Crystal record: SrEu2Bi2 (P-3m1)

This crystal was modelled from Sr3Bi2 (P-3m1) by replacing 66.7% of the Sr by Ba in an ordered pattern, then replacing Ba by Eu.

How was it computed?
Structure relaxed by PBEsol in the program VASP. Also run on that structure: TASK (VASP). Relaxed separately: the machine-learned potential PET-OMat-S and r2SCAN (VASP).

Computing times, on virtual CPUs of a shared Intel Xeon server
Method | k-points | One run
PBEsol (VASP) | 7×7×5 | 2.5 min on 16 CPUs
r2SCAN (VASP) | 7×7×5 | 11 min on 16 CPUs
TASK (VASP) | 7×7×5 | 74 min on 2 CPUs
HSE03 (VASP) | 4×4×3 | 14 min on 16 CPUs
HSE06 (VASP) | 4×4×3 | 15 min on 16 CPUs
PET-OMat-S | n/a | under 1 s on 1 CPU
One run is the wall time to compute the 5-atom cell from scratch, at fixed geometry with those k-points, plus any analysis of its bands, orbitals and charges, which differs between methods.

PBEsol: Without U the 4f levels lie too near the Fermi level. r2SCAN: Without U the 4f levels lie too near the Fermi level. TASK: Without U the 4f levels lie too near the Fermi level. TASK is a meta-GGA for band gaps, whose exchange depends strongly on the kinetic energy density, with LDA correlation. The density of states is a broadened average over interpolated bands, and can be 20% or more from the value at the Fermi level itself. Bulk SrEu2Bi2 (SrEu2Bi2) was computed with parallel spins. At its relaxed geometry under PBEsol, one antiparallel start ends within 15 meV per magnetic atom, so the true order is left open.

Where are the atoms?
Trigonal, P-3m1 (No. 164), with a = 5.587 Å, c = 6.774 Å
Sr 1a (0, 0, 0)
Eu 2d (1/3, 2/3, 0.301)
Bi 2d (2/3, 1/3, 0.216)

What does the calculation predict?
Property | Method and value
Formation energy (eV/atom) | PBEsol gives −0.862, PET-OMat-S gives −0.838, r2SCAN gives −1.055
Spin moment per atom (μB) | PBEsol gives 2.80, r2SCAN gives 2.80, TASK gives 2.80
Volume per atom (Å³) | PBEsol gives 36.62, PET-OMat-S gives 39.41, r2SCAN gives 38.68
Bulk modulus (GPa) | PET-OMat-S gives 29
Density of states within 0.4 eV of E_F (states/eV per atom) | PBEsol gives 3.17, r2SCAN gives 2.63, TASK gives 2.13

It has no band gap in PBEsol, and the states at the Fermi level are mainly Eu f.

What is known of its stability?
At 0 K, PET-OMat-S finds no imaginary vibration in a supercell of 40 atoms.